Relaxed structures: CoFe

In CoFe, every Fe atom was replaced by Mn or Ru. Each began in the structure of CoFe, and the atoms and the lattice relaxed within its symmetry.

CoMn (R-3m), relaxed in PBEsol (VASP) (doubtful):
{"group": "R-3m", "cell": {"a": 2.415, "c": 11.948}, "sites": [["Co", "3a", 0, 0, 0], ["Mn", "3b", 0, 0, 0.5]]}

CoRu (R-3m), held on the lattice of CoFe, spin-polarized, relaxed in PBEsol (VASP):
{"group": "R-3m", "cell": {"a": 2.481, "c": 12.102}, "sites": [["Co", "3a", 0, 0, 0], ["Ru", "3b", 0, 0, 0.5]]}
